Relaxed structures: GeBi2S2Te2

In a sheet of GeBi2S2Te2, every Bi atom was replaced by Sc, In or Sb. Each began in the structure of GeBi2S2Te2, and the atoms and the in-plane lattice relaxed within its symmetry.

A sheet of GeSc2S2Te2, relaxed in PBEsol (VASP):
7
Lattice="-3.8164 0 0 1.9082 -3.3051 0 0 0 22.68" pbc="T T F"
Te 0 0 6.174
Ge -1.908 -1.102 7.74
Te 0 -2.203 10.027
Sc 0 0 11.819
S -1.908 -1.102 13.286
Sc 0 -2.203 14.938
S 0 0 16.094

A sheet of GeIn2S2Te2, unstable to distortion according to a learned potential, relaxed in PBEsol (VASP):
7
Lattice="-3.95 0 0 1.975 -3.4208 0 0 0 22.8229" pbc="T T F"
Te 0 0 6.372
Ge -1.975 -1.14 7.894
Te 0 -2.281 9.959
In 0 0 11.74
S -1.975 -1.14 13.281
In 0 -2.281 15.104
S 0 0 16.238

A sheet of GeSb2S2Te2, relaxed in PBEsol (VASP):
7
Lattice="-4.0138 0 0 2.0069 -3.476 0 0 0 22.719" pbc="T T F"
Te 0 0 6.13
Ge -2.007 -1.159 7.625
Te 0 -2.317 9.849
Sb 0 0 11.692
S -2.007 -1.159 13.377
Sb 0 -2.317 15.11
S 0 0 16.434

A sheet of GeIn2S2Te2, held on the lattice of GeBi2S2Te2, relaxed in PBEsol (VASP):
7
Lattice="-4.0962 0 0 2.0481 -3.5474 0 0 0 23.5862" pbc="T T F"
Te 0 0 6.956
Ge -2.048 -1.182 8.421
Te 0 -2.365 10.443
In 0 0 12.135
S -2.048 -1.182 13.646
In 0 -2.365 15.434
S 0 0 16.49
